Relaxed structures: PdSbF6

Films of PdSbF6 with (001) faces were cut to different thicknesses. Each has the bulk's composition, and bare surfaces. Indices refer to the conventional cell of the ordered crystal (Fm-3m). The in-plane lattice was held at the bulk's, and all atoms relaxed.

PdSbF6 (Fm-3m), relaxed in r2SCAN (our DFT code):
{"group": "Fm-3m", "cell": {"a": 8.435}, "sites": [["F", "24e", 0, 0, 0.2719], ["Pd", "4a", 0, 0, 0], ["Sb", "4b", 0, 0, 0.5]]}

PdSbF6 (Fm-3m), relaxed in PBEsol (our DFT code):
{"group": "Fm-3m", "cell": {"a": 8.315}, "sites": [["F", "24e", 0, 0, 0.2589], ["Pd", "4a", 0, 0, 0], ["Sb", "4b", 0, 0, 0.5]]}

PdSbF6 (Fm-3m), relaxed in r2SCAN+SOC (our DFT code):
{"group": "Fm-3m", "cell": {"a": 8.452}, "sites": [["F", "24e", 0, 0, 0.2726], ["Pd", "4a", 0, 0, 0], ["Sb", "4b", 0, 0, 0.5]]}

PdSbF6 (Fm-3m), relaxed in WC (SIESTA):
{"group": "Fm-3m", "cell": {"a": 8.348}, "sites": [["F", "24e", 0, 0, 0.2479], ["Pd", "4a", 0, 0, 0], ["Sb", "4b", 0, 0, 0.5]]}

The (001) surface of PdSbF6 (Fm-3m), 4.2 Å film, relaxed in r2SCAN (our DFT code):
8
Lattice="5.9679 0 0 0 5.9679 0 0 0 17.0008" pbc="T T F"
F 0 0 6.634
Sb 0 0 8.5
F 1.374 1.374 8.5
F 4.594 1.374 8.5
Pd 2.984 2.984 8.5
F 1.374 4.594 8.5
F 4.594 4.594 8.5
F 0 0 10.367

The (001) surface of PdSbF6 (Fm-3m), 4.2 Å film, relaxed in PBEsol (our DFT code):
8
Lattice="5.8781 0 0 0 5.8781 0 0 0 17.0008" pbc="T T F"
F 0 0 6.614
Sb 0 0 8.5
F 1.397 1.397 8.5
F 4.481 1.397 8.5
Pd 2.939 2.939 8.5
F 1.397 4.481 8.5
F 4.481 4.481 8.5
F 0 0 10.387

The (001) surface of PdSbF6 (Fm-3m), 4.2 Å film, relaxed in r2SCAN+SOC (our DFT code):
8
Lattice="5.9779 0 0 0 5.9779 0 0 0 17.0008" pbc="T T F"
F 0 0 6.634
Sb 0 0 8.5
F 1.372 1.372 8.5
F 4.606 1.372 8.5
Pd 2.989 2.989 8.5
F 1.372 4.606 8.5
F 4.606 4.606 8.5
F 0 0 10.367

The (001) surface of PdSbF6 (Fm-3m), 4.2 Å film, relaxed in WC (SIESTA):
8
Lattice="5.9023 0 0 0 5.9023 0 0 0 17.0008" pbc="T T F"
F 0 0 6.569
Sb 0 0 8.5
F 1.451 1.451 8.5
F 4.452 1.451 8.5
Pd 2.951 2.951 8.5
F 1.451 4.452 8.5
F 4.452 4.452 8.5
F 0 0 10.432

The (001) surface of PdSbF6 (Fm-3m), 8.3 Å film, relaxed in r2SCAN (our DFT code):
16
Lattice="5.9679 0 0 0 5.9679 0 0 0 21.1594" pbc="T T F"
F 0 0 6.478
Sb 0 0 8.346
F 1.368 1.368 8.371
F 4.6 1.368 8.371
Pd 2.984 2.984 8.398
F 1.368 4.6 8.371
F 4.6 4.6 8.371
F 0 0 10.244
F 2.984 2.984 10.916
Pd 0 0 12.761
F 1.616 1.616 12.789
F 4.352 1.616 12.789
Sb 2.984 2.984 12.813
F 1.616 4.352 12.789
F 4.352 4.352 12.789
F 2.984 2.984 14.682

The (001) surface of PdSbF6 (Fm-3m), 8.3 Å film, relaxed in PBEsol (our DFT code):
16
Lattice="5.8781 0 0 0 5.8781 0 0 0 21.1594" pbc="T T F"
F 0 0 6.462
Sb 0 0 8.351
F 1.395 1.395 8.374
F 4.483 1.395 8.374
Pd 2.939 2.939 8.431
F 1.395 4.483 8.374
F 4.483 4.483 8.374
F 0 0 10.281
F 2.939 2.939 10.879
Pd 0 0 12.729
F 1.544 1.544 12.785
F 4.334 1.544 12.785
Sb 2.939 2.939 12.809
F 1.544 4.334 12.785
F 4.334 4.334 12.785
F 2.939 2.939 14.698

The (001) surface of PdSbF6 (Fm-3m), 8.3 Å film, relaxed in r2SCAN+SOC (our DFT code):
16
Lattice="5.9779 0 0 0 5.9779 0 0 0 21.1594" pbc="T T F"
F 0 0 6.482
Sb 0 0 8.35
F 1.366 1.366 8.377
F 4.612 1.366 8.377
Pd 2.989 2.989 8.409
F 1.366 4.612 8.377
F 4.612 4.612 8.377
F 0 0 10.249
F 2.989 2.989 10.911
Pd 0 0 12.751
F 1.623 1.623 12.783
F 4.355 1.623 12.783
Sb 2.989 2.989 12.809
F 1.623 4.355 12.783
F 4.355 4.355 12.783
F 2.989 2.989 14.677

The (001) surface of PdSbF6 (Fm-3m), 8.3 Å film, relaxed in WC (SIESTA):
16
Lattice="5.9023 0 0 0 5.9023 0 0 0 21.1594" pbc="T T F"
F 0 0 6.453
Sb 0 0 8.399
F 1.493 1.493 8.401
F 4.409 1.493 8.401
F 1.493 4.409 8.401
F 4.409 4.409 8.401
Pd 2.951 2.951 8.47
F 0 0 10.454
F 2.951 2.951 10.705
Pd 0 0 12.689
F 1.458 1.458 12.759
F 4.444 1.458 12.759
Sb 2.951 2.951 12.761
F 1.458 4.444 12.759
F 4.444 4.444 12.759
F 2.951 2.951 14.706

The (001) surface of PdSbF6 (Fm-3m), 12.5 Å film, relaxed in r2SCAN (our DFT code):
24
Lattice="5.9679 0 0 0 5.9679 0 0 0 25.3179" pbc="T T F"
F 0 0 6.485
Pd 2.984 2.984 8.32
Sb 0 0 8.356
F 1.367 1.367 8.382
F 4.601 1.367 8.382
F 1.367 4.601 8.382
F 4.601 4.601 8.382
F 0 0 10.273
F 2.984 2.984 10.762
Pd 0 0 12.659
F 1.623 1.623 12.659
F 4.344 1.623 12.659
Sb 2.984 2.984 12.659
F 1.623 4.344 12.659
F 4.344 4.344 12.659
F 2.984 2.984 14.556
F 0 0 15.045
F 1.367 1.367 16.935
F 4.601 1.367 16.935
F 1.367 4.601 16.935
F 4.601 4.601 16.935
Sb 0 0 16.962
Pd 2.984 2.984 16.998
F 0 0 18.833

The (001) surface of PdSbF6 (Fm-3m), 12.5 Å film, relaxed in PBEsol (our DFT code):
24
Lattice="5.8781 0 0 0 5.8781 0 0 0 25.3179" pbc="T T F"
F 0 0 6.521
Sb 0 0 8.415
F 1.402 1.402 8.435
F 4.476 1.402 8.435
Pd 2.939 2.939 8.378
F 1.402 4.476 8.435
F 4.476 4.476 8.435
F 0 0 10.395
F 2.939 2.939 10.735
Pd 0 0 12.659
F 1.555 1.555 12.659
F 4.323 1.555 12.659
Sb 2.939 2.939 12.659
F 1.555 4.323 12.659
F 4.323 4.323 12.659
F 2.939 2.939 14.583
F 0 0 14.923
Sb 0 0 16.903
F 1.402 1.402 16.883
F 4.476 1.402 16.883
Pd 2.939 2.939 16.939
F 1.402 4.476 16.883
F 4.476 4.476 16.883
F 0 0 18.797

The (001) surface of PdSbF6 (Fm-3m), 12.5 Å film, relaxed in r2SCAN+SOC (our DFT code):
24
Lattice="5.9779 0 0 0 5.9779 0 0 0 25.3179" pbc="T T F"
F 0 0 6.491
Pd 2.989 2.989 8.326
Sb 0 0 8.361
F 1.365 1.365 8.389
F 4.613 1.365 8.389
F 1.365 4.613 8.389
F 4.613 4.613 8.389
F 0 0 10.278
F 2.989 2.989 10.761
Pd 0 0 12.659
F 1.63 1.63 12.659
F 4.348 1.63 12.659
Sb 2.989 2.989 12.659
F 1.63 4.348 12.659
F 4.348 4.348 12.659
F 2.989 2.989 14.557
F 0 0 15.039
F 1.365 1.365 16.929
F 4.613 1.365 16.929
F 1.365 4.613 16.929
F 4.613 4.613 16.929
Sb 0 0 16.957
Pd 2.989 2.989 16.992
F 0 0 18.827

The (001) surface of PdSbF6 (Fm-3m), 12.5 Å film, relaxed in WC (SIESTA):
24
Lattice="5.9023 0 0 0 5.9023 0 0 0 25.3179" pbc="T T F"
F 0 0 6.434
Sb 0 0 8.375
F 1.538 1.538 8.357
F 4.364 1.538 8.357
Pd 2.951 2.951 8.354
F 1.538 4.364 8.357
F 4.364 4.364 8.357
F 0 0 10.706
F 2.951 2.951 10.673
Pd 0 0 12.659
F 1.513 1.513 12.659
F 4.39 1.513 12.659
Sb 2.951 2.951 12.659
F 1.513 4.39 12.659
F 4.39 4.39 12.659
F 0 0 14.611
F 2.951 2.951 14.645
Sb 0 0 16.943
F 1.538 1.538 16.961
F 4.364 1.538 16.961
Pd 2.951 2.951 16.964
F 1.538 4.364 16.961
F 4.364 4.364 16.961
F 0 0 18.884
